NaLiSe2 (P3m1)

This crystal was built from NaLiS2 (P3m1; itself made from NaS by substitution) by replacing S by Se.

Structure relaxed by PBE in the program Quantum ESPRESSO. Also run on that structure: G0W0@PBEsol (VASP) and SCAN (GPAW). Relaxed separately: the machine-learned potential PET-OMat-S.

Computing times, on virtual CPUs of a shared server
Method | k-points | One run
PBE (Quantum ESPRESSO) | 7×7×3 | 5.7 min on 2 CPUs
SCAN (GPAW) | 7×7×3 | not given
G0W0@PBEsol (VASP) | 3×3×1 | not given
PET-OMat-S | n/a | under 1 s on 1 CPU
One run is the wall time to compute the 8-atom cell from scratch, at fixed geometry with those k-points, plus any analysis of its bands, orbitals and charges, which differs between methods.

A machine-learned potential finds that this structure, once disturbed, distorts and gains at least 7 meV per atom. The G0W0@PBEsol gap is rough, as its k-mesh is coarse. In PBE, the valence edge lies off the points of symmetry and was only roughly located, which at times puts the hole mass 10% or more off.

The crystal is trigonal (P3m1). Its primitive cell in extended XYZ format, in Å:
8
Lattice="4.4718 0 0 -2.2359 3.8727 0 0 0 10.5813" pbc="T T T"
Li 0 0 5.318
Li 2.236 1.291 7.902
Na 0 0 10.572
Na 0 2.582 2.735
Se 0 2.582 6.563
Se 2.236 1.291 1.509
Se 2.236 1.291 4.004
Se 0 2.582 9.013

Na has 6 Se at 2.86 to 3.02 Å; Li has 6 Se at 2.81 to 2.91 Å.

Property | Method and value
Band gap (eV) | PBE gives 0.31, G0W0@PBEsol gives 1.14, SCAN gives 0.67
Formation energy (eV/atom) | PBE gives −0.834, PET-OMat-S gives −0.841
Volume per atom (Å³) | PBE gives 22.91, PET-OMat-S gives 23.03
Harmonic-mean electron mass (m_e) | PBE gives 0.208
Harmonic-mean hole mass (m_e) | PBE gives 1.01

In PBE the gap is nearly direct; the valence edge is mainly Se p; the conduction edge is mainly Se p. Local-orbital PBE+D3 in the program CP2K has no result, as it failed a test of convergence.

At 0 K, PET-OMat-S finds it unstable, with imaginary vibration at the zone centre (down to 38i cm⁻¹).